Relaxed structures: InAl2Sb3

In InAl2Sb3, every Al atom was replaced by B, Ga or Au. Each began in the structure of InAl2Sb3, and the atoms and the lattice relaxed within its symmetry.

InB2Sb3 (Imm2), relaxed in PBEsol (VASP):
{"group": "Imm2", "cell": {"a": 3.892, "b": 11.946, "c": 5.769}, "sites": [["B", "4d", 0, 0.3267, 0.9984], ["In", "2a", 0, 0, 0.9911], ["Sb", "2b", 0, 0.5, 0.8278], ["Sb", "4d", 0, 0.1915, 0.7172]]}

InAu2Sb3 (Imm2), relaxed in PBEsol (VASP):
{"group": "Imm2", "cell": {"a": 4.204, "b": 9.808, "c": 7.954}, "sites": [["Au", "4d", 0, 0.267, 0.9938], ["In", "2a", 0, 0, 0.0728], ["Sb", "2b", 0, 0.5, 0.8176], ["Sb", "4d", 0, 0.1519, 0.6861]]}

InGa2Sb3 (Imm2), held on the lattice of InAl2Sb3, relaxed in r2SCAN (VASP):
{"group": "Imm2", "cell": {"a": 4.457, "b": 13.36, "c": 6.302}, "sites": [["Ga", "4d", 0, 0.3313, 0.9999], ["In", "2a", 0, 0, 0.9994], ["Sb", "2b", 0, 0.5, 0.773], ["Sb", "4d", 0, 0.1739, 0.7389]]}

InGa2Sb3 (Imm2), held on the lattice of InAl2Sb3, relaxed in PBEsol (VASP):
{"group": "Imm2", "cell": {"a": 4.445, "b": 13.313, "c": 6.276}, "sites": [["Ga", "4d", 0, 0.3313, 0], ["In", "2a", 0, 0, 0.9995], ["Sb", "2b", 0, 0.5, 0.7727], ["Sb", "4d", 0, 0.1738, 0.7389]]}
